Relaxed structures: TaNbO5

Biaxial strain was applied to TaNbO5 in the (010) plane. Positive strain is tensile. Indices refer to the conventional cell of the ordered crystal (Pmc21). The atoms and the rest of the lattice relaxed, so that the only stress is the imposed one.

TaNbO5 (Pmc21), relaxed in PBE (VASP):
{"group": "Pmc2_1", "cell": {"a": 3.6, "b": 12.066, "c": 5.753}, "sites": [["Nb", "2b", 0.5, 0.1089, 0.653], ["O", "2a", 0, 0.1334, 0.7648], ["O", "2a", 0, 0.3647, 0.2347], ["O", "2b", 0.5, 0.0172, 0.4064], ["O", "2b", 0.5, 0.2506, 0.5011], ["O", "2b", 0.5, 0.4847, 0.5958], ["Ta", "2b", 0.5, 0.392, 0.3443]]}

TaNbO5 (Pmc21), -1.5% biaxial strain in the (010) plane, relaxed in r2SCAN (VASP):
{"group": "Pmc2_1", "cell": {"a": 3.503, "b": 12.23, "c": 5.49}, "sites": [["Nb", "2b", 0.5, 0.1101, 0.6533], ["O", "2a", 0, 0.1338, 0.7846], ["O", "2a", 0, 0.3644, 0.215], ["O", "2b", 0.5, 0.0255, 0.386], ["O", "2b", 0.5, 0.2508, 0.5014], ["O", "2b", 0.5, 0.4762, 0.6158], ["Ta", "2b", 0.5, 0.3911, 0.3438]]}

TaNbO5 (Pmc21), -1.5% biaxial strain in the (010) plane, relaxed in PBE (VASP):
{"group": "Pmc2_1", "cell": {"a": 3.546, "b": 12.126, "c": 5.667}, "sites": [["Nb", "2b", 0.5, 0.1102, 0.658], ["O", "2a", 0, 0.1359, 0.7794], ["O", "2a", 0, 0.3619, 0.2199], ["O", "2b", 0.5, 0.0194, 0.4067], ["O", "2b", 0.5, 0.2507, 0.5015], ["O", "2b", 0.5, 0.4826, 0.5954], ["Ta", "2b", 0.5, 0.3908, 0.3391]]}

TaNbO5 (Pmc21), +1.5% biaxial strain in the (010) plane, relaxed in r2SCAN (VASP):
{"group": "Pmc2_1", "cell": {"a": 3.61, "b": 12.101, "c": 5.657}, "sites": [["Nb", "2b", 0.5, 0.1082, 0.6471], ["O", "2a", 0, 0.1302, 0.7587], ["O", "2a", 0, 0.3678, 0.2418], ["O", "2b", 0.5, 0.0209, 0.3912], ["O", "2b", 0.5, 0.2509, 0.5023], ["O", "2b", 0.5, 0.4818, 0.6086], ["Ta", "2b", 0.5, 0.3926, 0.3503]]}

TaNbO5 (Pmc21), +1.5% biaxial strain in the (010) plane, relaxed in PBE (VASP):
{"group": "Pmc2_1", "cell": {"a": 3.654, "b": 11.99, "c": 5.84}, "sites": [["Nb", "2b", 0.5, 0.1075, 0.6486], ["O", "2a", 0, 0.1306, 0.7503], ["O", "2a", 0, 0.3676, 0.2493], ["O", "2b", 0.5, 0.0143, 0.4072], ["O", "2b", 0.5, 0.2505, 0.5008], ["O", "2b", 0.5, 0.4874, 0.5949], ["Ta", "2b", 0.5, 0.3933, 0.3488]]}

TaNbO5 (Pmc21), +3% biaxial strain in the (010) plane, relaxed in r2SCAN (VASP):
{"group": "Pmc2_1", "cell": {"a": 3.663, "b": 12.146, "c": 5.741}, "sites": [["Nb", "2b", 0.5, 0.1053, 0.6281], ["O", "2a", 0, 0.1239, 0.7303], ["O", "2a", 0, 0.3752, 0.2698], ["O", "2b", 0.5, 0.0215, 0.3711], ["O", "2b", 0.5, 0.2504, 0.5], ["O", "2b", 0.5, 0.4798, 0.6311], ["Ta", "2b", 0.5, 0.3957, 0.3695]]}

TaNbO5 (Pmc21), +3% biaxial strain in the (010) plane, relaxed in PBE (VASP):
{"group": "Pmc2_1", "cell": {"a": 3.708, "b": 12.018, "c": 5.926}, "sites": [["Nb", "2b", 0.5, 0.1046, 0.6324], ["O", "2a", 0, 0.1243, 0.7247], ["O", "2a", 0, 0.3742, 0.275], ["O", "2b", 0.5, 0.0143, 0.39], ["O", "2b", 0.5, 0.2502, 0.5002], ["O", "2b", 0.5, 0.487, 0.6124], ["Ta", "2b", 0.5, 0.3962, 0.3652]]}

TaNbO5 (Pmc21), +3% biaxial strain in the (010) plane, other dimensions held, relaxed in r2SCAN (VASP):
{"group": "Pmc2_1", "cell": {"a": 3.663, "b": 12.172, "c": 5.741}, "sites": [["Nb", "2b", 0.5, 0.1054, 0.6276], ["O", "2a", 0, 0.1239, 0.7301], ["O", "2a", 0, 0.3753, 0.2698], ["O", "2b", 0.5, 0.0215, 0.371], ["O", "2b", 0.5, 0.2504, 0.4996], ["O", "2b", 0.5, 0.4795, 0.6319], ["Ta", "2b", 0.5, 0.3957, 0.37]]}

TaNbO5 (Pmc21), +3% biaxial strain in the (010) plane, other dimensions held, relaxed in PBE (VASP):
{"group": "Pmc2_1", "cell": {"a": 3.708, "b": 12.065, "c": 5.926}, "sites": [["Nb", "2b", 0.5, 0.1041, 0.6277], ["O", "2a", 0, 0.1231, 0.7203], ["O", "2a", 0, 0.3754, 0.2795], ["O", "2b", 0.5, 0.0158, 0.3828], ["O", "2b", 0.5, 0.2503, 0.5004], ["O", "2b", 0.5, 0.4858, 0.6194], ["Ta", "2b", 0.5, 0.3967, 0.37]]}
